Monoclinic Cs3KSe6 from first principles

Cs3KSe6 was modelled from Cs2Se3 (Cmc21) by replacing 25% of the Cs by K in an ordered pattern.

How was it computed?
VASP relaxed the cell in PBE, with PBE PAW potentials (K_sv, Se, Cs_sv), a 450 eV cutoff, Gaussian smearing of 0.02 eV. A copy was also relaxed with the machine-learned potential PET-MAD-S 1.6 and LDA (GPAW).

Computing times, on virtual CPUs of a shared server
Method | k-points | One run
PBE (VASP) | 4×4×3 | not given
LDA (GPAW) | 4×4×3 | 1.9 min on 2 CPUs
PET-MAD-S 1.6 | n/a | under 1 s on 1 CPU
One run is the wall time to compute the 10-atom cell from scratch, at fixed geometry with those k-points, plus any analysis of its bands, orbitals and charges, which differs between methods.

Where are the atoms?
The crystal is monoclinic, Cm (No. 8), with a = 11.843 Å, b = 7.912 Å, c = 8.302 Å, β = 90.0°. Its sites are Se 4b (0.1618, 0.246, 0.323), 4b (0.3430, 0.257, 0.845), 2a (0.7963, 0, 0.007), 2a (0.2081, 0, 0.482); K 2a (0.3949, 0, 0.173); Cs 2a (0.5890, 0, 0.686), 2a (0.9044, 0, 0.458), 2a (0.0976, 0, 0.955).

What does the calculation predict?
Property | PBE | PET-MAD-S 1.6 | LDA
Band gap (eV) | 0.69 | n/a | 0.56
Formation energy (eV/atom) | −0.821 | −0.979 | −0.843
Volume per atom (Å³) | 38.90 | 37.44 | 32.07
Bulk modulus (GPa) | 10 | 12 | n/a
Harmonic-mean electron mass (m_e) | 0.499 | n/a | n/a
Harmonic-mean hole mass (m_e) | 2.23 | n/a | n/a
Shear modulus (GPa) | 6 | 6 | n/a
Debye temperature from elasticity (K) | 117 | 124 | n/a

In PBE the gap is indirect; the valence edge is mainly Se p; the conduction edge is mainly Se p.

What is known of its stability?
At 0 K, PBE finds a vibration that is very soft or unstable. Its PBE energy of mixing from Cs2Se3 and K2Se3 in the Cmc21 structure is +13 meV/atom.